Relaxed structures: AlCl3

One point defect at a time was put into strained AlCl3: Cl vacancy (site 2 of 2); Li interstitial. The perfect cell has 32 atoms. Its lattice was held, and the atoms relaxed.

AlCl3 (C2/m), under +2.4% of biaxial strain in the (001) plane, relaxed in PBE+D3(BJ):
{"group": "C2/m", "cell": {"a": 6.084, "b": 10.531, "c": 6.173, "beta": 108.63}, "sites": [["Al", "4g", 0, 0.1665, 0], ["Cl", "4i", 0.2087, 0, 0.2276], ["Cl", "8j", 0.2455, 0.1815, 0.7748]]}

A neutral Cl vacancy (site 2 of 2) in AlCl3 (C2/m), under +2.4% of biaxial strain in the (001) plane, 32-atom cell, spin-polarized, relaxed in PBE+D3(BJ):
31
Lattice="7.0697 1.7108 5.846 -2.0493 6.9791 5.846 0.9824 -8.8259 5.8539" pbc="T T T"
Cl 1.688 -0.922 4.54
Cl 4.424 1.018 4.525
Cl 1.376 2.436 4.514
Cl 1.446 -4.275 4.558
Al -0.585 2.527 5.776
Al 2.555 -2.661 5.866
Al 2.487 0.85 5.852
Al -0.563 6.075 5.867
Cl 3.576 2.473 7.148
Cl 3.73 -4.174 7.217
Cl 0.607 -2.837 7.182
Cl 3.348 -0.88 7.178
Cl 0.524 0.973 7.162
Cl 6.618 1.01 7.184
Cl 0.155 4.29 7.196
Cl 5.461 2.631 10.241
Cl 5.733 -4.46 10.368
Cl 2.377 -2.609 10.424
Cl -0.653 -1.149 10.383
Cl 5.428 -1.146 10.371
Cl 2.648 0.773 10.403
Cl 2.43 4.179 10.364
Cl 5.625 6.043 10.38
Al 3.567 2.541 11.636
Al 6.522 -6.225 11.698
Al 6.561 -2.712 11.706
Al 3.497 -0.984 11.722
Cl 7.374 -4.478 13.017
Cl 4.625 -2.558 13.042
Cl 1.559 -1.152 13.04
Cl 4.373 0.793 13.008

A neutral Li interstitial in AlCl3 (C2/m), under +2.4% of biaxial strain in the (001) plane, 32-atom cell, relaxed in PBE+D3(BJ):
{"group": "C2/m", "cell": {"a": 15.409, "b": 10.531, "c": 11.893, "beta": 129.03}, "sites": [["Al", "4g", 0, 0.3376, 0], ["Al", "4h", 0, 0.1653, 0.5], ["Al", "8j", 0.2458, 0.3312, 0.7457], ["Cl", "4i", 0.0487, 0.5, 0.1658], ["Cl", "4i", 0.05, 0, 0.6641], ["Cl", "4i", 0.1971, 0, 0.0822], ["Cl", "4i", 0.1995, 0.5, 0.5864], ["Cl", "8j", 0.0683, 0.1755, 0.182], ["Cl", "8j", 0.0693, 0.3194, 0.6833], ["Cl", "8j", 0.1798, 0.1797, 0.5653], ["Cl", "8j", 0.1801, 0.3203, 0.0687], ["Li", "2a", 0, 0, 0]]}
